Relaxed structures: Y2Si2O7

Biaxial strain was applied to Y2Si2O7 in the (001) plane. Positive strain is tensile. The atoms and the rest of the lattice relaxed, so that the only stress is the imposed one.

Y2Si2O7 (P21/m), -2% biaxial strain in the (001) plane, relaxed in r2SCAN (VASP):
{"group": "P2_1/m", "cell": {"a": 4.941, "b": 7.912, "c": 7.465, "beta": 109.22}, "sites": [["O", "2e", 0.0181, 0.25, 0.6681], ["O", "2e", 0.079, 0.25, 0.3184], ["O", "2e", 0.4159, 0.75, 0.1797], ["O", "4f", 0.2227, 0.0823, 0.9695], ["O", "4f", 0.3242, 0.5766, 0.5901], ["Si", "2e", 0.1451, 0.75, 0.5667], ["Si", "2e", 0.295, 0.25, 0.8727], ["Y", "4f", 0.2268, 0.507, 0.2514]]}

Y2Si2O7 (P21/m), -2% biaxial strain in the (001) plane, relaxed in PBEsol (VASP):
{"group": "P2_1/m", "cell": {"a": 4.935, "b": 7.874, "c": 7.447, "beta": 109.23}, "sites": [["O", "2e", 0.2339, 0.25, 0.8203], ["O", "2e", 0.2374, 0.25, 0.318], ["O", "2e", 0.3467, 0.75, 0.3306], ["O", "4f", 0.2517, 0.5805, 0.0287], ["O", "4f", 0.2649, 0.5745, 0.5904], ["Si", "2e", 0.4215, 0.75, 0.5678], ["Si", "2e", 0.4225, 0.75, 0.1251], ["Y", "4f", 0.0271, 0.5079, 0.2521]]}

Y2Si2O7 (P21/m), -1% biaxial strain in the (001) plane, relaxed in r2SCAN (VASP):
{"group": "P2_1/m", "cell": {"a": 4.991, "b": 7.993, "c": 7.402, "beta": 109.03}, "sites": [["O", "2e", 0.0145, 0.25, 0.6662], ["O", "2e", 0.0751, 0.25, 0.3152], ["O", "2e", 0.4217, 0.75, 0.1828], ["O", "4f", 0.2201, 0.0835, 0.9679], ["O", "4f", 0.3274, 0.5785, 0.5919], ["Si", "2e", 0.1492, 0.75, 0.5701], ["Si", "2e", 0.2911, 0.25, 0.8699], ["Y", "4f", 0.2282, 0.5074, 0.2517]]}

Y2Si2O7 (P21/m), -1% biaxial strain in the (001) plane, relaxed in PBEsol (VASP):
{"group": "P2_1/m", "cell": {"a": 4.985, "b": 7.954, "c": 7.391, "beta": 109.24}, "sites": [["O", "2e", 0.0127, 0.25, 0.6672], ["O", "2e", 0.0759, 0.25, 0.3142], ["O", "2e", 0.4189, 0.75, 0.1826], ["O", "4f", 0.2205, 0.0817, 0.9696], ["O", "4f", 0.3291, 0.5764, 0.5923], ["Si", "2e", 0.1507, 0.75, 0.5715], ["Si", "2e", 0.2936, 0.25, 0.872], ["Y", "4f", 0.2261, 0.5084, 0.2523]]}

Y2Si2O7 (P21/m), +1% biaxial strain in the (001) plane, relaxed in r2SCAN (VASP):
{"group": "P2_1/m", "cell": {"a": 5.092, "b": 8.154, "c": 7.289, "beta": 108.77}, "sites": [["O", "2e", 0.0069, 0.25, 0.663], ["O", "2e", 0.0674, 0.25, 0.31], ["O", "2e", 0.4331, 0.75, 0.1881], ["O", "4f", 0.215, 0.0857, 0.9651], ["O", "4f", 0.3339, 0.5822, 0.595], ["Si", "2e", 0.1569, 0.75, 0.5762], ["Si", "2e", 0.2835, 0.25, 0.8651], ["Y", "4f", 0.2313, 0.5083, 0.2522]]}

Y2Si2O7 (P21/m), +1% biaxial strain in the (001) plane, relaxed in PBEsol (VASP):
{"group": "P2_1/m", "cell": {"a": 5.086, "b": 8.115, "c": 7.274, "beta": 108.93}, "sites": [["O", "2e", 0.0045, 0.25, 0.664], ["O", "2e", 0.0687, 0.25, 0.3092], ["O", "2e", 0.4306, 0.75, 0.1882], ["O", "4f", 0.215, 0.0839, 0.9666], ["O", "4f", 0.3358, 0.5802, 0.5957], ["Si", "2e", 0.1586, 0.75, 0.5778], ["Si", "2e", 0.2856, 0.25, 0.8669], ["Y", "4f", 0.2294, 0.5093, 0.2528]]}

Y2Si2O7 (P21/m), +2% biaxial strain in the (001) plane, relaxed in r2SCAN (VASP):
{"group": "P2_1/m", "cell": {"a": 5.143, "b": 8.235, "c": 7.24, "beta": 108.72}, "sites": [["O", "2e", 0.003, 0.25, 0.6619], ["O", "2e", 0.0634, 0.25, 0.3079], ["O", "2e", 0.4388, 0.75, 0.1903], ["O", "4f", 0.2125, 0.0867, 0.964], ["O", "4f", 0.3371, 0.584, 0.5964], ["Si", "2e", 0.1605, 0.75, 0.5788], ["Si", "2e", 0.2798, 0.25, 0.8632], ["Y", "4f", 0.233, 0.5088, 0.2523]]}

Y2Si2O7 (P21/m), +2% biaxial strain in the (001) plane, relaxed in PBEsol (VASP):
{"group": "P2_1/m", "cell": {"a": 5.136, "b": 8.195, "c": 7.224, "beta": 108.9}, "sites": [["O", "2e", 0.0007, 0.25, 0.6628], ["O", "2e", 0.0642, 0.25, 0.3068], ["O", "2e", 0.4358, 0.75, 0.1899], ["O", "4f", 0.2125, 0.085, 0.9654], ["O", "4f", 0.3393, 0.5821, 0.5971], ["Si", "2e", 0.1624, 0.75, 0.5805], ["Si", "2e", 0.282, 0.25, 0.8649], ["Y", "4f", 0.2309, 0.5099, 0.2529]]}

Y2Si2O7 (P21/m), +2% biaxial strain in the (001) plane, other dimensions held, relaxed in r2SCAN (VASP):
{"group": "P2_1/m", "cell": {"a": 5.143, "b": 8.235, "c": 7.359, "beta": 109.23}, "sites": [["O", "2e", 0.0034, 0.25, 0.6647], ["O", "2e", 0.0645, 0.25, 0.3134], ["O", "2e", 0.4386, 0.75, 0.1876], ["O", "4f", 0.2126, 0.0873, 0.9659], ["O", "4f", 0.336, 0.5841, 0.5933], ["Si", "2e", 0.1577, 0.75, 0.5741], ["Si", "2e", 0.2806, 0.25, 0.8657], ["Y", "4f", 0.2341, 0.5082, 0.2517]]}

Y2Si2O7 (P21/m), +2% biaxial strain in the (001) plane, other dimensions held, relaxed in PBEsol (VASP):
{"group": "P2_1/m", "cell": {"a": 5.136, "b": 8.195, "c": 7.346, "beta": 109.44}, "sites": [["O", "2e", 0.0011, 0.25, 0.6658], ["O", "2e", 0.0652, 0.25, 0.3122], ["O", "2e", 0.4356, 0.75, 0.1871], ["O", "4f", 0.2129, 0.0856, 0.9675], ["O", "4f", 0.338, 0.5822, 0.5939], ["Si", "2e", 0.1594, 0.75, 0.5758], ["Si", "2e", 0.283, 0.25, 0.8676], ["Y", "4f", 0.232, 0.5093, 0.2524]]}
